Relaxed structures: PF5

Hydrostatic pressure was applied to PF5. The atoms and the lattice relaxed at each pressure.

PF5 (P63/mmc), relaxed in HSE06+D3 (VASP) (doubtful: two programs disagree under rVV10):
{"group": "P6_3/mmc", "cell": {"a": 5.548, "c": 6.173}, "sites": [["F", "4f", "1/3", "2/3", 0.5072], ["F", "6h", 0.1737, 0.3473, 0.25], ["P", "2c", "1/3", "2/3", 0.25]]}

PF5 (P63/mmc), relaxed in rVV10 (our DFT code) (doubtful: two programs disagree under rVV10):
{"group": "P6_3/mmc", "cell": {"a": 5.49, "c": 6.059}, "sites": [["F", "4f", "1/3", "2/3", 0.5174], ["F", "6h", 0.169, 0.3379, 0.25], ["P", "2c", "1/3", "2/3", 0.25]]}

PF5 (P63/mmc), relaxed in r2SCAN+D3(BJ) (our DFT code) (doubtful: two programs disagree under rVV10):
{"group": "P6_3/mmc", "cell": {"a": 5.453, "c": 6.007}, "sites": [["F", "4f", "1/3", "2/3", 0.5152], ["F", "6h", 0.1707, 0.3414, 0.25], ["P", "2c", "1/3", "2/3", 0.25]]}

PF5 (P63/mmc), relaxed in LDA (VASP):
{"group": "P6_3/mmc", "cell": {"a": 5.267, "c": 5.813}, "sites": [["F", "4f", "1/3", "2/3", 0.5247], ["F", "6h", 0.1644, 0.3288, 0.25], ["P", "2c", "1/3", "2/3", 0.25]]}

PF5 (P63/mmc), relaxed in vdW-DF2 (SIESTA):
{"group": "P6_3/mmc", "cell": {"a": 5.405, "c": 5.858}, "sites": [["F", "4f", "1/3", "2/3", 0.5305], ["F", "6h", 0.1638, 0.3276, 0.25], ["P", "2c", "1/3", "2/3", 0.25]]}

PF5 (P63/mmc), at 0.5 GPa, relaxed in HSE06+D3 (VASP):
{"group": "P6_3/mmc", "cell": {"a": 5.474, "c": 6.067}, "sites": [["F", "4f", "1/3", "2/3", 0.5116], ["F", "6h", 0.1716, 0.3432, 0.25], ["P", "2c", "1/3", "2/3", 0.25]]}

PF5 (P63/mmc), at 0.5 GPa, relaxed in rVV10 (our DFT code):
{"group": "P6_3/mmc", "cell": {"a": 5.429, "c": 5.986}, "sites": [["F", "4f", "1/3", "2/3", 0.5206], ["F", "6h", 0.1672, 0.3345, 0.25], ["P", "2c", "1/3", "2/3", 0.25]]}

PF5 (P63/mmc), at 0.5 GPa, relaxed in r2SCAN+D3(BJ) (our DFT code):
{"group": "P6_3/mmc", "cell": {"a": 5.39, "c": 5.932}, "sites": [["F", "4f", "1/3", "2/3", 0.5185], ["F", "6h", 0.1689, 0.3377, 0.25], ["P", "2c", "1/3", "2/3", 0.25]]}

PF5 (P63/mmc), at 0.5 GPa, relaxed in LDA (VASP):
{"group": "P6_3/mmc", "cell": {"a": 5.23, "c": 5.772}, "sites": [["F", "4f", "1/3", "2/3", 0.5266], ["F", "6h", 0.1633, 0.3266, 0.25], ["P", "2c", "1/3", "2/3", 0.25]]}

PF5 (P63/mmc), at 0.5 GPa, relaxed in vdW-DF2 (SIESTA):
{"group": "P6_3/mmc", "cell": {"a": 5.375, "c": 5.838}, "sites": [["F", "4f", "1/3", "2/3", 0.5313], ["F", "6h", 0.163, 0.326, 0.25], ["P", "2c", "1/3", "2/3", 0.25]]}

PF5 (P63/mmc), at 1 GPa, relaxed in HSE06+D3 (VASP):
{"group": "P6_3/mmc", "cell": {"a": 5.42, "c": 5.987}, "sites": [["F", "4f", "1/3", "2/3", 0.5151], ["F", "6h", 0.1701, 0.3402, 0.25], ["P", "2c", "1/3", "2/3", 0.25]]}

PF5 (P63/mmc), at 1 GPa, relaxed in rVV10 (our DFT code):
{"group": "P6_3/mmc", "cell": {"a": 5.383, "c": 5.931}, "sites": [["F", "4f", "1/3", "2/3", 0.523], ["F", "6h", 0.1659, 0.3319, 0.25], ["P", "2c", "1/3", "2/3", 0.25]]}

PF5 (P63/mmc), at 1 GPa, relaxed in r2SCAN+D3(BJ) (our DFT code):
{"group": "P6_3/mmc", "cell": {"a": 5.342, "c": 5.878}, "sites": [["F", "4f", "1/3", "2/3", 0.5209], ["F", "6h", 0.1675, 0.335, 0.25], ["P", "2c", "1/3", "2/3", 0.25]]}

PF5 (P63/mmc), at 1 GPa, relaxed in LDA (VASP):
{"group": "P6_3/mmc", "cell": {"a": 5.202, "c": 5.735}, "sites": [["F", "4f", "1/3", "2/3", 0.5283], ["F", "6h", 0.1625, 0.3249, 0.25], ["P", "2c", "1/3", "2/3", 0.25]]}

PF5 (P63/mmc), at 1 GPa, relaxed in vdW-DF2 (SIESTA):
{"group": "P6_3/mmc", "cell": {"a": 5.353, "c": 5.811}, "sites": [["F", "4f", "1/3", "2/3", 0.5324], ["F", "6h", 0.1624, 0.3248, 0.25], ["P", "2c", "1/3", "2/3", 0.25]]}

PF5 (P63/mmc), at 1.5 GPa, relaxed in HSE06+D3 (VASP) (doubtful: two programs disagree under rVV10):
{"group": "P6_3/mmc", "cell": {"a": 5.37, "c": 5.921}, "sites": [["F", "4f", "1/3", "2/3", 0.518], ["F", "6h", 0.1687, 0.3373, 0.25], ["P", "2c", "1/3", "2/3", 0.25]]}

PF5 (P63/mmc), at 1.5 GPa, relaxed in rVV10 (our DFT code) (doubtful: two programs disagree under rVV10):
{"group": "P6_3/mmc", "cell": {"a": 5.346, "c": 5.886}, "sites": [["F", "4f", "1/3", "2/3", 0.525], ["F", "6h", 0.1649, 0.3298, 0.25], ["P", "2c", "1/3", "2/3", 0.25]]}

PF5 (P63/mmc), at 1.5 GPa, relaxed in r2SCAN+D3(BJ) (our DFT code) (doubtful: two programs disagree under rVV10):
{"group": "P6_3/mmc", "cell": {"a": 5.304, "c": 5.834}, "sites": [["F", "4f", "1/3", "2/3", 0.5229], ["F", "6h", 0.1664, 0.3328, 0.25], ["P", "2c", "1/3", "2/3", 0.25]]}

PF5 (P63/mmc), at 1.5 GPa, relaxed in LDA (VASP):
{"group": "P6_3/mmc", "cell": {"a": 5.176, "c": 5.704}, "sites": [["F", "4f", "1/3", "2/3", 0.5297], ["F", "6h", 0.1617, 0.3234, 0.25], ["P", "2c", "1/3", "2/3", 0.25]]}

PF5 (P63/mmc), at 1.5 GPa, relaxed in vdW-DF2 (SIESTA):
{"group": "P6_3/mmc", "cell": {"a": 5.329, "c": 5.793}, "sites": [["F", "4f", "1/3", "2/3", 0.5331], ["F", "6h", 0.1617, 0.3234, 0.25], ["P", "2c", "1/3", "2/3", 0.25]]}
